Crystal record: HfTiMoN3 (I4mm)

The starting structure is that of TiN (Fm-3m), with 1/3 of the Ti replaced by Hf and 1/3 of the Ti replaced by Mo in one ordered arrangement.

The geometry is from PBEsol (VASP, 520 eV cutoff) under symmetry constraints. Values from the machine-learned potential MACE-MPA-0 follow a separate relaxation.

Computing times, on virtual CPUs of a shared server
Method | k-points | One run
PBEsol (VASP) | 11×11×11 | 5 min on 1 CPU
revTPSS (VASP) | 11×11×11 | 5.2 min on 4 CPUs
MACE-MPA-0 | n/a | under 1 s on 1 CPU
One run is the wall time to compute the 6-atom cell from scratch, at fixed geometry with those k-points, plus any analysis of its bands, orbitals and charges, which differs between methods.

A machine-learned potential finds that this structure, once disturbed, distorts and gains at least 38 meV per atom. The density of states is a broadened average over interpolated bands, and can be 20% or more from the value at the Fermi level itself. A review of the runs doubts the density of states, as the k-mesh, or the interpolation on it, may be too coarse.

data_HfTiMoN3
_symmetry_space_group_name_H-M 'I4mm'
_symmetry_Int_Tables_number 107
_cell_length_a 3.07
_cell_length_b 3.07
_cell_length_c 13.124
_cell_angle_alpha 90
_cell_angle_beta 90
_cell_angle_gamma 90
loop_
_atom_site_label
_atom_site_fract_x
_atom_site_fract_y
_atom_site_fract_z
N1 0 0 0.165
N2 0 0 0.8326
N3 0 0 0.5039
Ti1 0 0 0.9879
Mo1 0 0 0.3429
Hf1 0 0 0.6677

Property | PBEsol | MACE-MPA-0
Formation energy (eV/atom) | −1.425 | −1.299
Volume per atom (Å³) | 10.31 | 10.72
Bulk modulus (GPa) | n/a | 273
Density of states at E_F (states/eV per atom) | 0.40 | n/a

It has no band gap in PBEsol, and the states at the Fermi level are mainly Mo d and Ti d. With 15×15×15 k-points in place of 11×11×11, PBEsol gives a density of states at E_F of 0.44 states/eV per atom.

At 0 K, MACE-MPA-0 finds it unstable, with imaginary vibration in a supercell of 24 atoms (down to 77i cm⁻¹).